Relaxed structures: In8PAs6Sb

One point defect at a time was put into In8PAs6Sb: In vacancy (next to 2 As, 1 P and 1 Sb); F interstitial. The perfect cell has 32 atoms. Its lattice was held, and the atoms relaxed.

In8PAs6Sb (Pmm2), relaxed in r2SCAN (VASP):
{"group": "Pmm2", "cell": {"a": 8.688, "b": 8.693, "c": 6.123}, "sites": [["As", "1a", 0, 0, 0.249], ["As", "1b", 0, 0.5, 0.2501], ["As", "4i", 0.248, 0.2444, 0.7501], ["In", "2e", 0.2533, 0, 0.0098], ["In", "2f", 0.241, 0.5, 0.9857], ["In", "2g", 0, 0.2468, 0.4977], ["In", "2h", 0.5, 0.2351, 0.5063], ["P", "1c", 0.5, 0, 0.2506], ["Sb", "1d", 0.5, 0.5, 0.2508]]}

A neutral In vacancy (next to 2 As, 1 P and 1 Sb) in In8PAs6Sb (Pmm2), 32-atom cell, relaxed in r2SCAN (VASP):
31
Lattice="0 8.6879 6.1229 0 -8.6879 6.1229 8.693 0 6.1229" pbc="T T T"
In 2.282 0.008 3.143
As 0.064 -0.008 4.618
P 0.2 4.344 4.584
As 4.421 0.281 4.723
In 0.009 -6.469 6.111
In 0.009 -2.219 6.111
In 0.112 2.198 6.125
In 0.112 6.49 6.125
In 4.444 -1.989 6.221
In 4.458 2.734 6.152
As 2.186 -6.499 7.685
As 2.186 -2.189 7.685
As 6.62 -2.212 7.722
As 2.259 2.184 7.678
As 6.597 2.175 7.703
As 2.259 6.503 7.678
In 6.554 -0.03 9.234
In 2.032 4.344 9.209
In 6.781 4.344 9.197
Sb 2.455 -4.344 9.307
In 2.282 -0.008 9.266
In 6.428 -4.344 9.364
As 0.064 0.008 10.741
P 8.646 -4.344 10.758
As 4.421 -0.281 10.846
Sb 4.413 4.344 10.752
In 4.458 -2.734 12.275
In 4.444 1.989 12.343
As 6.597 -2.175 13.826
As 6.62 2.212 13.845
In 6.554 0.03 15.357

A neutral In vacancy (next to 2 As, 1 P and 1 Sb) in In8PAs6Sb (Pmm2), 32-atom cell, relaxed in PBEsol (GPAW):
31
Lattice="0 8.6394 6.0941 0 -8.6394 6.0941 8.6589 0 6.0941" pbc="T T T"
In 2.267 -0.026 3.113
P 0.028 -4.32 4.632
As 0.06 -0.005 4.605
P 0.118 4.32 4.585
As 4.4 0.181 4.684
In 4.463 2.63 5.954
In 0.037 -6.433 6.104
In 0.037 -2.206 6.104
In 0.092 2.192 6.125
In 0.092 6.447 6.125
In 4.417 -2.031 6.236
As 2.298 2.183 7.577
As 6.546 2.169 7.619
As 2.298 6.456 7.577
As 2.183 -6.454 7.705
As 2.183 -2.186 7.705
As 6.58 -2.215 7.739
In 2.052 4.32 9.119
In 6.717 4.32 9.12
In 2.267 0.026 9.207
In 6.532 0.001 9.187
Sb 2.393 -4.32 9.39
In 6.429 -4.32 9.444
As 0.06 0.005 10.699
Sb 4.386 4.32 10.693
As 4.4 -0.181 10.778
In 4.463 -2.63 12.048
In 4.417 2.031 12.33
As 6.546 -2.169 13.713
As 6.58 2.215 13.833
In 6.532 -0.001 15.281

A neutral F interstitial in In8PAs6Sb (Pmm2), 32-atom cell, relaxed in r2SCAN (VASP):
{"group": "Fmm2", "cell": {"a": 17.376, "b": 17.386, "c": 12.246}, "sites": [["As", "8b", 0.25, 0.25, 0.1255], ["As", "8d", 0.244, 0, 0.1202], ["As", "16e", 0.1268, 0.1283, 0.376], ["As", "16e", 0.1284, 0.1309, 0.874], ["F", "4a", 0, 0, 0.8775], ["In", "8c", 0, 0.1265, 0.7577], ["In", "8c", 0, 0.1359, 0.2567], ["In", "8d", 0.1161, 0, 0.9812], ["In", "8d", 0.1327, 0, 0.4916], ["In", "16e", 0.1233, 0.2495, 0.5072], ["In", "16e", 0.249, 0.125, 0.2465], ["P", "8c", 0, 0.2478, 0.627], ["Sb", "4a", 0, 0, 0.1388], ["Sb", "4a", 0, 0, 0.6181]]}

A neutral F interstitial in In8PAs6Sb (Pmm2), 32-atom cell, relaxed in PBEsol (GPAW):
{"group": "Fmm2", "cell": {"a": 17.279, "b": 17.318, "c": 12.188}, "sites": [["As", "8b", 0.25, 0.25, 0.1256], ["As", "8d", 0.2437, 0, 0.1199], ["As", "16e", 0.1267, 0.1282, 0.3761], ["As", "16e", 0.1283, 0.1308, 0.874], ["F", "4a", 0, 0, 0.8776], ["In", "8c", 0, 0.1273, 0.7573], ["In", "8c", 0, 0.136, 0.2568], ["In", "8d", 0.1164, 0, 0.9817], ["In", "8d", 0.1327, 0, 0.4919], ["In", "16e", 0.1232, 0.2494, 0.5071], ["In", "16e", 0.249, 0.1248, 0.2463], ["P", "8c", 0, 0.2479, 0.6267], ["Sb", "4a", 0, 0, 0.1388], ["Sb", "4a", 0, 0, 0.6188]]}
